Relaxed structures: NbMoS2Se2

In strained NbMoS2Se2, one S atom in 8 (next to 3 Mo) was replaced by As or I. All runs used one cell of 24 atoms, in which the atoms and the lattice normal to the strained plane relaxed.

NbMoS2Se2 (P3m1), under -0.8% of biaxial strain in the (0001) plane, relaxed in PBE+D3(BJ) (VASP):
{"group": "P3m1", "cell": {"a": 3.26, "c": 12.365}, "sites": [["Mo", "1c", "2/3", "1/3", 0.2609], ["Nb", "1b", "1/3", "2/3", 0.7385], ["S", "1b", "1/3", "2/3", 0.3828], ["S", "1c", "2/3", "1/3", 0.613], ["Se", "1b", "1/3", "2/3", 0.1236], ["Se", "1c", "2/3", "1/3", 0.8812]]}

As substituting for S (next to 3 Mo) in NbMoS2Se2 (P3m1), under -0.8% of biaxial strain in the (0001) plane, 1 in 8, relaxed in PBE+D3(BJ) (VASP):
{"group": "P3m1", "cell": {"a": 6.52, "c": 12.213}, "sites": [["As", "1a", 0, 0, 0.3986], ["Mo", "1b", "1/3", "2/3", 0.2596], ["Mo", "3d", 0.3372, 0.1686, 0.2601], ["Nb", "1a", 0, 0, 0.7418], ["Nb", "3d", 0.5007, 0.0015, 0.7375], ["S", "1b", "1/3", "2/3", 0.6108], ["S", "3d", 0.0002, 0.5001, 0.3824], ["S", "3d", 0.3288, 0.1644, 0.611], ["Se", "1a", 0, 0, 0.1248], ["Se", "1b", "1/3", "2/3", 0.881], ["Se", "3d", 0.0015, 0.5008, 0.1204], ["Se", "3d", 0.3349, 0.1675, 0.8831]]}

I substituting for S (next to 3 Mo) in NbMoS2Se2 (P3m1), under -0.8% of biaxial strain in the (0001) plane, 1 in 8, relaxed in PBE+D3(BJ) (VASP):
{"group": "P3m1", "cell": {"a": 6.52, "c": 12.443}, "sites": [["I", "1a", 0, 0, 0.4101], ["Mo", "1b", "1/3", "2/3", 0.2535], ["Mo", "3d", 0.3401, 0.1701, 0.2543], ["Nb", "1a", 0, 0, 0.743], ["Nb", "3d", 0.0049, 0.5025, 0.7429], ["S", "1b", "1/3", "2/3", 0.6152], ["S", "3d", 0.0005, 0.5003, 0.3757], ["S", "3d", 0.3355, 0.1678, 0.6183], ["Se", "1a", 0, 0, 0.1216], ["Se", "1b", "1/3", "2/3", 0.8854], ["Se", "3d", 0.3335, 0.1667, 0.8832], ["Se", "3d", 0.5003, 0.0006, 0.1161]]}
